ScPb2NbO6 (Amm2)

The starting structure is that of PbZrO3 (Amm2), with Zr replaced by equal parts of Sc and Nb in one ordered arrangement.

How was it computed?
Structure relaxed by PBE in a DFT program. Also run on that structure: the hybrid HSE06. Relaxed separately: the machine-learned potential MACE-MPA-0.

Computing times, on virtual CPUs of a shared Intel Xeon (Granite Rapids) server
Method | k-points | One run
PBE | 4×7×7 | 1.9 min on 1 CPU
r2SCAN | 4×7×7 | 66 s on 1 CPU
HSE06 | 2×4×4 | 2.9 min on 2 CPUs
MACE-MPA-0 | n/a | under 1 s on 1 CPU
One run is the wall time to compute the 10-atom cell from scratch, at fixed geometry with those k-points, plus any analysis of its bands, orbitals and charges, which differs between methods.

Spin-orbit coupling is left out of the properties listed below, though the crystal holds Pb.

What does the calculation predict?
Property | PBE | HSE06 | MACE-MPA-0
Band gap (eV) | 2.87 | 3.89 | n/a
Formation energy (eV/atom) | −2.287 | n/a | −2.411
Volume per atom (Å³) | 14.38 | n/a | 14.54
Bulk modulus (GPa) | n/a | n/a | 93

In PBE the gap is direct; the valence edge is mainly O p and Pb s; the conduction edge is mainly Pb p and Nb d.

What has been measured?
A sample of this composition has been made, with a cell that fits Pm-3m (Caranoni et al., 1993).

What is known of its stability?
At 0 K, MACE-MPA-0 finds no imaginary vibration in a supercell of 40 atoms.

Where are the atoms?
The crystal is orthorhombic (Amm2). Its primitive cell in JSON:
{"lattice_angstrom": [[8.1069, 0.0, 0.0], [0.0, 2.944, 3.012], [0.0, -2.944, 3.012]], "species": ["O", "O", "O", "O", "O", "O", "Sc", "Nb", "Pb", "Pb"], "fractional": [[0.0, 0.0323, 0.566], [0.0, 0.566, 0.0323], [0.7367, 0.5602, 0.5602], [0.5, 0.0465, 0.5384], [0.5, 0.5384, 0.0465], [0.2633, 0.5602, 0.5602], [0.0, 0.5131, 0.5131], [0.5, 0.4858, 0.4858], [0.7757, 0.9556, 0.9556], [0.2243, 0.9556, 0.9556]]}